Relaxed structures: Cd3Ga2GeO8

One point defect at a time was put into Cd3Ga2GeO8: O vacancy (site 5 of 8); Ga-on-Cd antisite (site 1 of 3). The perfect cell has 28 atoms. Its lattice was held, and the atoms relaxed.

Cd3Ga2GeO8 (Cm), relaxed in r2SCAN+rVV10 (our DFT code):
{"group": "Cm", "cell": {"a": 18.044, "b": 3.202, "c": 5.873, "beta": 98.75}, "sites": [["Cd", "2a", 0.1587, 0, 0.3589], ["Cd", "2a", 0.1655, 0.5, 0.8599], ["Cd", "2a", 0.4828, 0, 0.5029], ["Ga", "2a", 0.3233, 0, 0.103], ["Ga", "2a", 0.3271, 0.5, 0.6149], ["Ge", "2a", 0.4896, 0.5, 0.01], ["O", "2a", 0.0399, 0, 0.3118], ["O", "2a", 0.0489, 0.5, 0.9173], ["O", "2a", 0.2167, 0, 0.0742], ["O", "2a", 0.2188, 0.5, 0.5567], ["O", "2a", 0.3195, 0.5, 0.9341], ["O", "2a", 0.3384, 0, 0.4383], ["O", "2a", 0.4334, 0, 0.1039], ["O", "2a", 0.4378, 0.5, 0.7143]]}

A neutral O vacancy (site 5 of 8) in Cd3Ga2GeO8 (Cm), 28-atom cell, relaxed in r2SCAN (our DFT code):
27
Lattice="0 6.4358 0 -0.7616 -3.2179 5.8372 9.0365 -1.6089 -0.1486" pbc="T T T"
Ge 0.294 0.114 0.246
O 3.104 3.233 0.174
O 8.105 3.384 0.344
O 3.261 -0.087 0.406
O 8.029 -0.28 0.45
Cd 5.92 3.251 0.59
Cd 5.868 -0.1 0.744
O 0.877 3.256 1.547
O 0.922 -0.042 1.91
Ga 2.85 3.219 2.129
Ga 2.875 -0.027 2.301
O 4.737 3.179 2.378
O 4.767 -0.009 2.608
Cd -0.3 1.743 2.839
Cd -0.277 4.711 3.028
O 2.535 -1.683 3.244
O 2.46 1.66 3.189
Cd 6.046 1.625 3.439
Cd 5.614 -1.725 3.63
O 7.787 -1.581 4.033
O 0.518 -1.877 5.147
Ga 2.644 1.635 5.091
O 4.541 1.622 5.095
O 0.463 1.845 5.148
Ga 2.498 -1.699 5.179
O 4.404 -1.669 5.367
Ge -0.546 0.437 5.773

A neutral O vacancy (site 5 of 8) in Cd3Ga2GeO8 (Cm), 28-atom cell, relaxed in PBEsol (our DFT code):
27
Lattice="0 6.4488 0 -0.75 -3.2244 5.839 9.0215 -1.6122 -0.1326" pbc="T T T"
Ge 0.288 0.096 0.235
O 3.098 3.238 0.194
O 3.24 -0.077 0.403
O 8.085 3.371 0.369
O 8.048 -0.207 0.451
Cd 5.91 3.257 0.6
Cd 5.885 -0.099 0.74
O 0.877 3.269 1.596
O 0.908 -0.043 1.916
Ga 2.851 3.227 2.148
Ga 2.875 -0.023 2.302
O 4.747 3.181 2.395
O 4.782 0.003 2.595
Cd -0.276 1.733 2.861
Cd -0.301 4.715 3.019
O 2.46 1.657 3.2
O 2.549 -1.674 3.252
Cd 6.041 1.631 3.449
Cd 5.604 -1.715 3.626
O 7.765 -1.58 4.012
O 0.514 -1.842 5.148
Ga 2.638 1.637 5.106
O 4.548 1.625 5.112
Ga 2.511 -1.693 5.186
O 0.466 1.816 5.153
O 4.421 -1.673 5.38
Ge -0.551 0.355 5.784

A neutral O vacancy (site 5 of 8) in Cd3Ga2GeO8 (Cm), 28-atom cell, relaxed in BEEF-vdW (VASP):
27
Lattice="0 6.6082 0 -0.7646 -3.3041 5.9327 9.2016 -1.6521 -0.1342" pbc="T T T"
O 3.146 3.31 0.171
Ge 0.309 0.131 0.268
O 3.324 -0.102 0.395
O 8.253 3.479 0.422
O 8.179 -0.317 0.509
Cd 6.022 3.321 0.591
Cd 5.972 -0.113 0.732
O 0.884 3.349 1.581
O 0.962 -0.031 1.947
Ga 2.92 3.306 2.175
Ga 2.941 -0.027 2.33
O 4.838 3.268 2.426
O 4.863 -0.002 2.64
Cd -0.298 1.79 2.892
Cd -0.258 -1.744 3.085
O 2.519 1.705 3.239
O 2.594 -1.724 3.287
Cd 6.164 1.669 3.499
Cd 5.708 -1.753 3.684
O 7.927 -1.62 4.15
O 0.541 -1.955 5.223
O 4.631 1.643 5.189
Ga 2.708 1.664 5.177
O 0.462 1.903 5.233
Ga 2.546 -1.753 5.263
O 4.484 -1.721 5.462
Ge -0.557 0.494 5.889

A neutral O vacancy (site 5 of 8) in Cd3Ga2GeO8 (Cm), 28-atom cell, relaxed in r2SCAN+rVV10 (our DFT code):
27
Lattice="0 6.4035 0 -0.7792 -3.2017 5.8212 9.0203 -1.6009 -0.1776" pbc="T T T"
Ge 0.289 0.107 0.218
O 3.101 3.223 0.173
O 8.086 3.351 0.284
O 8.014 -0.254 0.368
O 3.247 -0.081 0.401
Cd 5.915 3.237 0.6
Cd 5.863 -0.094 0.756
O 0.875 3.236 1.537
O 0.903 -0.038 1.886
Ga 2.837 3.202 2.118
Ga 2.857 -0.025 2.288
O 4.719 3.151 2.374
O 4.745 -0.008 2.603
Cd -0.307 1.736 2.82
Cd -0.283 4.684 2.994
O 2.512 -1.673 3.231
O 2.438 1.65 3.178
Cd 6.036 1.611 3.439
Cd 5.591 -1.723 3.625
O 7.761 -1.573 3.95
O 0.495 -1.839 5.129
Ga 2.627 1.632 5.072
O 4.522 1.62 5.081
O 0.444 1.829 5.121
Ga 2.479 -1.684 5.16
O 4.379 -1.659 5.353
Ge -0.562 0.396 5.735

A neutral Ga-on-Cd antisite (site 1 of 3) in Cd3Ga2GeO8 (Cm), 28-atom cell, relaxed in r2SCAN (our DFT code):
28
Lattice="0 6.4358 0 -0.7616 -3.2179 5.8372 9.0365 -1.6089 -0.1486" pbc="T T T"
Ge 8.988 4.601 -0.042
O 3.246 0.048 0.27
O 3.236 3.265 0.328
O 8.201 -0.089 0.374
Ga 5.74 3.346 0.57
Cd 6.024 0.066 0.72
O 7.641 3.542 0.697
O 0.913 -0.08 1.709
O 0.867 3.173 1.679
Ga 2.826 0.002 2.17
Ga 2.808 3.218 2.178
O 4.912 3.245 2.254
O 4.724 0.082 2.461
Cd -0.248 4.747 2.917
Cd -0.124 1.538 2.969
O 2.715 -1.645 3.216
O 2.509 1.64 3.262
Cd 5.625 -1.555 3.555
Cd 5.659 1.681 3.585
O 7.71 -1.637 4.021
O 7.759 1.512 4.013
O 0.676 -1.503 5.029
Ga 2.573 -1.562 5.143
Ga 2.428 1.652 5.192
O 4.537 -1.401 5.437
O 0.392 1.527 5.357
O 4.446 1.584 5.387
Ge -0.408 -0.276 5.75

A neutral Ga-on-Cd antisite (site 1 of 3) in Cd3Ga2GeO8 (Cm), 28-atom cell, relaxed in PBEsol (our DFT code):
28
Lattice="0 6.4488 0 -0.75 -3.2244 5.839 9.0215 -1.6122 -0.1326" pbc="T T T"
Ge -0.004 6.302 0.073
O 3.28 0.028 0.297
O 3.197 3.249 0.315
O 8.14 -0.052 0.422
Ga 5.781 3.344 0.567
Cd 5.973 0.049 0.717
O 7.678 3.542 0.68
O 0.918 -0.057 1.727
O 0.865 3.201 1.701
Ga 2.833 0.004 2.195
Ga 2.812 3.231 2.183
O 4.904 3.264 2.246
O 4.743 0.057 2.493
Cd -0.241 4.781 2.903
Cd -0.116 1.561 2.971
O 2.681 -1.644 3.242
O 2.533 1.649 3.261
Cd 5.639 -1.583 3.577
Cd 5.644 1.692 3.578
O 7.728 -1.641 4.012
O 7.735 1.536 3.988
O 0.613 -1.62 5.127
Ga 2.554 -1.589 5.164
Ga 2.44 1.644 5.193
O 0.418 1.551 5.332
O 4.543 -1.413 5.445
O 4.454 1.566 5.385
Ge -0.423 -0.254 5.771

A neutral Ga-on-Cd antisite (site 1 of 3) in Cd3Ga2GeO8 (Cm), 28-atom cell, relaxed in BEEF-vdW (VASP):
28
Lattice="0 6.6082 0 -0.7646 -3.3041 5.9327 9.2016 -1.6521 -0.1342" pbc="T T T"
Ge 9.139 4.71 -0.016
O 3.307 0.054 0.261
O 3.304 3.363 0.342
O 8.351 -0.097 0.422
Ga 5.845 3.441 0.583
Cd 6.13 0.07 0.703
O 7.777 3.636 0.744
O 0.88 3.256 1.72
O 0.932 -0.09 1.751
Ga 2.888 0.004 2.203
Ga 2.86 3.313 2.222
O 5.029 3.334 2.302
O 4.832 0.073 2.492
Cd -0.116 1.573 3.028
Cd -0.248 4.872 2.976
O 2.788 -1.684 3.27
O 2.582 1.688 3.31
Cd 5.726 -1.598 3.62
Cd 5.756 1.715 3.638
O 7.85 -1.69 4.111
O 7.895 1.549 4.099
O 0.7 -1.519 5.111
Ga 2.622 -1.594 5.238
Ga 2.478 1.699 5.282
O 0.407 1.567 5.438
O 4.627 -1.425 5.542
O 4.541 1.619 5.487
Ge -0.41 -0.291 5.852

A neutral Ga-on-Cd antisite (site 1 of 3) in Cd3Ga2GeO8 (Cm), 28-atom cell, relaxed in r2SCAN+rVV10 (our DFT code):
28
Lattice="0 6.4035 0 -0.7792 -3.2017 5.8212 9.0203 -1.6009 -0.1776" pbc="T T T"
Ge 8.992 4.598 -0.096
O 8.17 -0.079 0.332
O 3.248 0.041 0.275
O 3.214 3.239 0.31
Ga 5.747 3.325 0.556
O 7.646 3.513 0.64
Cd 6.007 0.062 0.734
O 0.911 -0.072 1.695
O 0.865 3.162 1.664
Ga 2.813 0.005 2.163
Ga 2.801 3.203 2.159
O 4.889 3.24 2.227
O 4.702 0.086 2.464
Cd -0.135 1.536 2.944
Cd -0.253 4.726 2.892
O 2.683 -1.636 3.207
O 2.495 1.637 3.246
Cd 5.605 -1.549 3.548
Cd 5.63 1.692 3.574
O 7.727 1.506 3.949
O 7.694 -1.629 3.958
O 0.635 -1.541 5.036
Ga 2.543 -1.565 5.124
Ga 2.411 1.641 5.167
O 0.382 1.525 5.324
O 4.509 -1.403 5.416
O 4.418 1.576 5.365
Ge -0.431 -0.269 5.726
